Mg2CuAl (P4mm)

The starting structure is a calculated one from the Alexandria database (agm003805515).

Structure relaxed by r2SCAN in the program VASP. Also run on that structure: the hybrid HSE06 (VASP). Relaxed separately: PBEsol (VASP) and the machine-learned potential MACE-MPA-0.

Computing times, on virtual CPUs of a shared Intel Xeon server
Method | k-points | One run
r2SCAN (VASP) | 12×12×5 | not given
r2SCAN (GPAW) | 12×12×5 | 86 s on 8 CPUs
PBEsol (VASP) | 12×12×5 | not given
OFR2 (VASP) | 12×12×5 | not given
r2SCAN+rVV10 (VASP) | 12×12×5 | not given
HSE06 (VASP) | 12×12×6 | not given
MACE-MPA-0 | n/a | under 1 s on 1 CPU
One run is the wall time to compute the 4-atom cell from scratch, at fixed geometry with those k-points, plus any analysis of its bands, orbitals and charges, which differs between methods. HSE06 (VASP) takes its exact exchange from every second k-point along each axis.

The Fermi velocity is from interpolated bands, which at times puts it 10 to 20% too low. HSE06 tends to make a metal's bands too wide and its moments too large, so a GGA is often nearer to measurement. The density of states is a broadened average over interpolated bands, and can be 20% or more from the value at the Fermi level itself.

The crystal is tetragonal (P4mm). Its primitive cell in extended XYZ format, in Å:
4
Lattice="0 -2.9663 0 -2.9663 0 0 0 0 -7.8337" pbc="T T T"
Mg 0 0 -7.833
Mg -1.483 -1.483 -5.358
Al -1.483 -1.483 -2.167
Cu 0 0 -3.595

Formation energy (eV/atom): r2SCAN gives −0.059, PBEsol gives −0.058, MACE-MPA-0 gives −0.066
Volume per atom (Å³): r2SCAN gives 17.23, PBEsol gives 17.28, MACE-MPA-0 gives 17.56
Bulk modulus (GPa): PBEsol gives 61, MACE-MPA-0 gives 54
Density of states at E_F (states/eV per atom): r2SCAN gives 0.33, HSE06 gives 0.28, PBEsol gives 0.35
Shear modulus (GPa): PBEsol gives 27, MACE-MPA-0 gives 26
Debye temperature from elasticity (K): PBEsol gives 368, MACE-MPA-0 gives 357
Highest phonon at Γ (cm⁻¹): PBEsol gives 258, MACE-MPA-0 gives 238
Mean Fermi velocity (10⁵ m/s): r2SCAN gives 10.4, HSE06 gives 12.3, PBEsol gives 9.9

It has no band gap in r2SCAN. It has none in HSE06 either.

At 0 K, PBEsol finds no imaginary vibration at the zone centre.